Relaxed structures: LaCeCu2Sn2

In LaCeCu2Sn2, every Cu atom was replaced by Li, Al or Ru. Each began in the structure of LaCeCu2Sn2, and the atoms and the lattice relaxed within its symmetry.

LaCeLi2Sn2 (P-6m2), held on the lattice of LaCeCu2Sn2, spin-polarized, relaxed in PBEsol:
{"group": "P-6m2", "cell": {"a": 4.526, "c": 15.641}, "sites": [["Ce", "2g", 0, 0, 0.1203], ["La", "2g", 0, 0, 0.3712], ["Li", "1c", "1/3", "2/3", 0], ["Li", "1d", "1/3", "2/3", 0.5], ["Li", "2i", "2/3", "1/3", 0.236], ["Sn", "1e", "2/3", "1/3", 0], ["Sn", "1f", "2/3", "1/3", 0.5], ["Sn", "2h", "1/3", "2/3", 0.2388]]}
